Relaxed structures: Li3NdBi2

Films of Li3NdBi2 with (10-10) faces were cut to different thicknesses. Each has the bulk's composition, and bare surfaces. The in-plane lattice was held at the bulk's, and all atoms relaxed.

Li3NdBi2 (P-3m1), spin-polarized, relaxed in PBEsol (our DFT code):
{"group": "P-3m1", "cell": {"a": 4.657, "c": 7.36}, "sites": [["Bi", "2d", "1/3", "2/3", 0.7507], ["Li", "1a", 0, 0, 0], ["Li", "2d", "1/3", "2/3", 0.1463], ["Nd", "1b", 0, 0, 0.5]]}

Li3NdBi2 (P-3m1), spin-polarized, relaxed in r2SCAN (VASP):
{"group": "P-3m1", "cell": {"a": 4.705, "c": 7.56}, "sites": [["Bi", "2d", "1/3", "2/3", 0.7563], ["Li", "1a", 0, 0, 0], ["Li", "2d", "1/3", "2/3", 0.1414], ["Nd", "1b", 0, 0, 0.5]]}

The (10-10) surface of Li3NdBi2 (P-3m1), 4.0 Å film, spin-polarized, relaxed in PBEsol (our DFT code):
6
Lattice="4.6574 0 0 0 7.3604 0 0 0 15.6889" pbc="T T F"
Li 0 0.913 6.237
Bi 0 5.594 6.813
Li 2.329 0 7.844
Nd 2.329 3.68 7.844
Bi 0 1.767 8.876
Li 0 6.447 9.452

The (10-10) surface of Li3NdBi2 (P-3m1), 4.0 Å film, spin-polarized, relaxed in r2SCAN (VASP):
6
Lattice="4.7026 0 0 0 7.5554 0 0 0 15.6889" pbc="T T F"
Li 0 0.86 6.294
Bi 0 5.754 6.805
Li 2.351 0 7.844
Nd 2.351 3.778 7.844
Bi 0 1.802 8.884
Li 0 6.696 9.395

The (10-10) surface of Li3NdBi2 (P-3m1), 8.1 Å film, spin-polarized, relaxed in PBEsol (our DFT code):
12
Lattice="4.6574 0 0 0 7.3604 0 0 0 19.7223" pbc="T T F"
Li 0 0.918 6.277
Bi 0 5.58 6.608
Li 2.329 7.143 7.877
Nd 2.329 3.868 7.999
Bi 0 1.804 8.935
Li 0 6.278 9.321
Li 2.329 1.082 10.402
Bi 2.329 5.556 10.787
Nd 0 3.493 11.723
Li 0 0.217 11.846
Bi 2.329 1.78 13.114
Li 2.329 6.443 13.445
